Crystal record: Ag2CuAsS4 (I-42m)

This crystal was derived from Li2CuAsS4 (I-42m) by replacing Li by Ag.

We optimised the atoms and lattice with plane-wave HSE06 in our DFT code, keeping the symmetry. We then ran PBEsol+D3+SOC (GPAW) on the result. For comparison we relaxed it with r2SCAN (our DFT code) and the machine-learned potential MACE-MPA-0.

Computing times, on virtual CPUs of a shared AMD EPYC server
Method | k-points | One run
HSE06 (our DFT code) | 7×7×7 | 72 s on 8 CPUs
r2SCAN (our DFT code) | 7×7×7 | 74 s on 1 CPU
PBEsol+D3+SOC (GPAW) | 7×7×7 | not given
r2SCAN+D3(BJ) (GPAW) | 7×7×7 | not given
SCAN+rVV10 (VASP) | 7×7×7 | not given
HISS (our DFT code) | 3×3×3 | 74 s on 1 CPU
MACE-MPA-0 | n/a | under 1 s on 1 CPU
One run is the wall time to compute the 8-atom cell from scratch, at fixed geometry with those k-points, plus any analysis of its bands, orbitals and charges, which differs between methods. Semilocal runs correct the energies, forces and stresses of HISS (our DFT code) for a coarse k-mesh, and a single run's time leaves them out.

The formation energy's elemental references include the S8 molecule.

The crystal is tetragonal, I-42m (No. 121), with a = 5.379 Å, c = 11.822 Å. Its sites are Ag 4d (0, 1/2, 1/4); S 8i (0.263, 0.263, 0.1066); Cu 2a (0, 0, 0); As 2b (0, 0, 1/2). Cu has 4 S at 2.36 Å; Ag has 4 S at 2.55 Å; As has 4 S at 2.20 Å.

Property | Method and value
Band gap (eV) | HSE06 gives 1.29, r2SCAN gives 0.32, PBEsol+D3+SOC gives 0.15
Formation energy (eV/atom) | HSE06 gives −0.186, r2SCAN gives −0.182, MACE-MPA-0 gives −0.100
Volume per atom (Å³) | HSE06 gives 21.38, r2SCAN gives 20.96, MACE-MPA-0 gives 21.62
Bulk modulus (GPa) | MACE-MPA-0 gives 52
Harmonic-mean electron mass (m_e) | r2SCAN gives 0.103
Harmonic-mean hole mass (m_e) | r2SCAN gives 0.21
Shear modulus (GPa) | MACE-MPA-0 gives 15
Debye temperature from elasticity (K) | MACE-MPA-0 gives 218

The hybrid HISS in our DFT code disagrees on the band gap, giving 1.95 eV. Local-orbital LDA in the program SIESTA disagrees on the bulk modulus, giving 77 GPa.

At 0 K, HSE06 finds no imaginary vibration at the zone centre.